Relaxed structures: BaCuPS4

In BaCuPS4, one Cu atom in 4 was replaced by Co, Ni or Zn. All runs used one cell of 28 atoms, in which the atoms and the lattice relaxed.

BaCuPS4 (I-4), relaxed in vdW-DF3-opt2 (Quantum ESPRESSO):
{"group": "I-4", "cell": {"a": 6.833, "c": 7.668}, "sites": [["Ba", "2a", 0, 0, 0], ["Cu", "2b", 0, 0, 0.5], ["P", "2c", 0, 0.5, 0.25], ["S", "8g", 0.1403, 0.7366, 0.37]]}

BaCuPS4 (I-4), relaxed in HSE06 (our DFT code):
{"group": "I-4", "cell": {"a": 6.808, "c": 8.112}, "sites": [["Ba", "2a", 0, 0, 0], ["Cu", "2b", 0, 0, 0.5], ["P", "2c", 0, 0.5, 0.25], ["S", "8g", 0.1354, 0.7286, 0.3706]]}

BaCuPS4 (I-4), relaxed in optB88-vdW (CP2K):
{"group": "I-4", "cell": {"a": 6.914, "c": 7.805}, "sites": [["Ba", "2a", 0, 0, 0], ["Cu", "2b", 0, 0, 0.5], ["P", "2c", 0, 0.5, 0.25], ["S", "8g", 0.1384, 0.7341, 0.3707]]}

Co substituting for Cu in BaCuPS4 (I-4), 1 in 4, spin-polarized, relaxed in r2SCAN (our DFT code) (doubtful: the run may have ended in a false, metastable or unconverged electronic or spin state):
{"group": "I-4", "cell": {"a": 9.639, "c": 15.704}, "sites": [["Ba", "4e", 0, 0, 0.2501], ["Ba", "4f", 0, 0.5, 0.0011], ["Co", "2b", 0, 0, 0.5], ["Cu", "2a", 0, 0, 0], ["Cu", "2c", 0, 0.5, 0.25], ["Cu", "2d", 0, 0.5, 0.75], ["P", "8g", 0.2471, 0.7482, 0.6238], ["S", "8g", 0.0618, 0.7004, 0.6836], ["S", "8g", 0.0619, 0.2014, 0.9346], ["S", "8g", 0.0654, 0.1987, 0.4381], ["S", "8g", 0.0707, 0.7003, 0.1862]]}

Co substituting for Cu in BaCuPS4 (I-4), 1 in 4, spin-polarized, relaxed in PBEsol (our DFT code):
{"group": "I-4", "cell": {"a": 9.576, "c": 15.181}, "sites": [["Ba", "4e", 0, 0, 0.2516], ["Ba", "4f", 0, 0.5, 0.0008], ["Co", "2b", 0, 0, 0.5], ["Cu", "2a", 0, 0, 0], ["Cu", "2c", 0, 0.5, 0.25], ["Cu", "2d", 0, 0.5, 0.75], ["P", "8g", 0.2466, 0.7467, 0.6229], ["S", "8g", 0.0547, 0.2013, 0.9324], ["S", "8g", 0.0571, 0.7001, 0.6823], ["S", "8g", 0.064, 0.1974, 0.4404], ["S", "8g", 0.0672, 0.7002, 0.185]]}

Co substituting for Cu in BaCuPS4 (I-4), 1 in 4, spin-polarized, relaxed in r2SCAN+rVV10 (our DFT code) (doubtful: the run may have ended in a false, metastable or unconverged electronic or spin state):
{"group": "I-4", "cell": {"a": 9.639, "c": 15.334}, "sites": [["Ba", "4e", 0, 0, 0.2505], ["Ba", "4f", 0, 0.5, 0.0014], ["Co", "2b", 0, 0, 0.5], ["Cu", "2a", 0, 0, 0], ["Cu", "2c", 0, 0.5, 0.25], ["Cu", "2d", 0, 0.5, 0.75], ["P", "8g", 0.2469, 0.7476, 0.6237], ["S", "8g", 0.06, 0.2019, 0.9345], ["S", "8g", 0.0603, 0.7008, 0.6836], ["S", "8g", 0.065, 0.1992, 0.4389], ["S", "8g", 0.0702, 0.701, 0.1869]]}

Ni substituting for Cu in BaCuPS4 (I-4), 1 in 4, spin-polarized, relaxed in r2SCAN (our DFT code):
{"group": "I-4", "cell": {"a": 9.67, "c": 15.521}, "sites": [["Ba", "4e", 0, 0, 0.2522], ["Ba", "4f", 0, 0.5, 0.001], ["Cu", "2a", 0, 0, 0], ["Cu", "2c", 0, 0.5, 0.25], ["Cu", "2d", 0, 0.5, 0.75], ["Ni", "2b", 0, 0, 0.5], ["P", "8g", 0.2459, 0.747, 0.6228], ["S", "8g", 0.0606, 0.2015, 0.9345], ["S", "8g", 0.0608, 0.7, 0.6828], ["S", "8g", 0.0697, 0.1989, 0.4415], ["S", "8g", 0.074, 0.7006, 0.1875]]}

Ni substituting for Cu in BaCuPS4 (I-4), 1 in 4, spin-polarized, relaxed in PBEsol (our DFT code):
{"group": "I-4", "cell": {"a": 9.595, "c": 15.067}, "sites": [["Ba", "4e", 0, 0, 0.2524], ["Ba", "4f", 0, 0.5, 0.001], ["Cu", "2a", 0, 0, 0], ["Cu", "2c", 0, 0.5, 0.25], ["Cu", "2d", 0, 0.5, 0.75], ["Ni", "2b", 0, 0, 0.5], ["P", "8g", 0.2451, 0.7463, 0.6221], ["S", "8g", 0.0547, 0.2015, 0.9327], ["S", "8g", 0.0559, 0.6999, 0.6816], ["S", "8g", 0.0656, 0.1977, 0.442], ["S", "8g", 0.0704, 0.7001, 0.1862]]}

Ni substituting for Cu in BaCuPS4 (I-4), 1 in 4, spin-polarized, relaxed in r2SCAN+rVV10 (our DFT code):
{"group": "I-4", "cell": {"a": 9.673, "c": 15.143}, "sites": [["Ba", "4e", 0, 0, 0.2531], ["Ba", "4f", 0, 0.5, 0.0019], ["Cu", "2a", 0, 0, 0], ["Cu", "2c", 0, 0.5, 0.25], ["Cu", "2d", 0, 0.5, 0.75], ["Ni", "2b", 0, 0, 0.5], ["P", "8g", 0.2448, 0.746, 0.6228], ["S", "8g", 0.0581, 0.7001, 0.6824], ["S", "8g", 0.0587, 0.2022, 0.9345], ["S", "8g", 0.0703, 0.1995, 0.4429], ["S", "8g", 0.0755, 0.7016, 0.1895]]}

Ni substituting for Cu in BaCuPS4 (I-4), 1 in 4, spin-polarized, relaxed in HSE06 (our DFT code):
{"group": "I-4", "cell": {"a": 9.689, "c": 15.827}, "sites": [["Ba", "4e", 0, 0, 0.2511], ["Ba", "4f", 0, 0.5, 0.5017], ["Cu", "2a", 0, 0, 0], ["Cu", "2c", 0, 0.5, 0.25], ["Cu", "2d", 0, 0.5, 0.75], ["Ni", "2b", 0, 0, 0.5], ["P", "8g", 0.2461, 0.2525, 0.8767], ["S", "8g", 0.061, 0.203, 0.9329], ["S", "8g", 0.0643, 0.7029, 0.6833], ["S", "8g", 0.0751, 0.7035, 0.1877], ["S", "8g", 0.0765, 0.2039, 0.4434]]}

Zn substituting for Cu in BaCuPS4 (I-4), 1 in 4, relaxed in r2SCAN (our DFT code):
{"group": "I-4", "cell": {"a": 9.579, "c": 16.052}, "sites": [["Ba", "4e", 0, 0, 0.2411], ["Ba", "4f", 0, 0.5, 0.5006], ["Cu", "2a", 0, 0, 0], ["Cu", "2c", 0, 0.5, 0.25], ["Cu", "2d", 0, 0.5, 0.75], ["P", "8g", 0.247, 0.2488, 0.3744], ["S", "8g", 0.0455, 0.2025, 0.4258], ["S", "8g", 0.0606, 0.7033, 0.6836], ["S", "8g", 0.062, 0.6979, 0.1817], ["S", "8g", 0.0679, 0.2015, 0.9362], ["Zn", "2b", 0, 0, 0.5]]}

Zn substituting for Cu in BaCuPS4 (I-4), 1 in 4, relaxed in PBEsol (our DFT code):
{"group": "I-4", "cell": {"a": 9.517, "c": 15.569}, "sites": [["Ba", "4e", 0, 0, 0.2413], ["Ba", "4f", 0, 0.5, 0.5008], ["Cu", "2a", 0, 0, 0], ["Cu", "2c", 0, 0.5, 0.25], ["Cu", "2d", 0, 0.5, 0.75], ["P", "8g", 0.2477, 0.2493, 0.3743], ["S", "8g", 0.0432, 0.2033, 0.4244], ["S", "8g", 0.0562, 0.7031, 0.6826], ["S", "8g", 0.0567, 0.698, 0.1803], ["S", "8g", 0.0625, 0.2013, 0.935], ["Zn", "2b", 0, 0, 0.5]]}

Zn substituting for Cu in BaCuPS4 (I-4), 1 in 4, relaxed in vdW-DF3-opt2 (Quantum ESPRESSO):
{"group": "I-4", "cell": {"a": 9.573, "c": 15.644}, "sites": [["Ba", "4e", 0, 0, 0.2411], ["Ba", "4f", 0, 0.5, 0.5005], ["Cu", "2a", 0, 0, 0], ["Cu", "2c", 0, 0.5, 0.25], ["Cu", "2d", 0, 0.5, 0.75], ["P", "8g", 0.2465, 0.2489, 0.3746], ["S", "8g", 0.0391, 0.2032, 0.4229], ["S", "8g", 0.0544, 0.704, 0.6817], ["S", "8g", 0.0556, 0.6983, 0.1793], ["S", "8g", 0.0621, 0.2023, 0.9347], ["Zn", "2b", 0, 0, 0.5]]}

Zn substituting for Cu in BaCuPS4 (I-4), 1 in 4, relaxed in r2SCAN+rVV10 (our DFT code):
{"group": "I-4", "cell": {"a": 9.564, "c": 15.717}, "sites": [["Ba", "4e", 0, 0, 0.2407], ["Ba", "4f", 0, 0.5, 0.5003], ["Cu", "2a", 0, 0, 0], ["Cu", "2c", 0, 0.5, 0.25], ["Cu", "2d", 0, 0.5, 0.75], ["P", "8g", 0.2463, 0.2486, 0.3745], ["S", "8g", 0.043, 0.2027, 0.4247], ["S", "8g", 0.0585, 0.7039, 0.6833], ["S", "8g", 0.0604, 0.6982, 0.1814], ["S", "8g", 0.0674, 0.2022, 0.9368], ["Zn", "2b", 0, 0, 0.5]]}

Zn substituting for Cu in BaCuPS4 (I-4), 1 in 4, relaxed in HSE06 (our DFT code):
{"group": "I-4", "cell": {"a": 9.594, "c": 16.32}, "sites": [["Ba", "4e", 0, 0, 0.2394], ["Ba", "4f", 0, 0.5, 0.0008], ["Cu", "2a", 0, 0, 0], ["Cu", "2c", 0, 0.5, 0.25], ["Cu", "2d", 0, 0.5, 0.75], ["P", "8g", 0.2459, 0.2471, 0.3745], ["S", "8g", 0.048, 0.2039, 0.4267], ["S", "8g", 0.0619, 0.7071, 0.6839], ["S", "8g", 0.0662, 0.7002, 0.1821], ["S", "8g", 0.0735, 0.2053, 0.9378], ["Zn", "2b", 0, 0, 0.5]]}

Zn substituting for Cu in BaCuPS4 (I-4), 1 in 4, relaxed in optB88-vdW (CP2K):
{"group": "I-4", "cell": {"a": 9.662, "c": 16.009}, "sites": [["Ba", "4e", 0, 0, 0.2412], ["Ba", "4f", 0, 0.5, 0.0001], ["Cu", "2a", 0, 0, 0], ["Cu", "2c", 0, 0.5, 0.25], ["Cu", "2d", 0, 0.5, 0.75], ["P", "8g", 0.2456, 0.2484, 0.3749], ["S", "8g", 0.0375, 0.2027, 0.4222], ["S", "8g", 0.0555, 0.7043, 0.6814], ["S", "8g", 0.0575, 0.6981, 0.1792], ["S", "8g", 0.0643, 0.2027, 0.9351], ["Zn", "2b", 0, 0, 0.5]]}
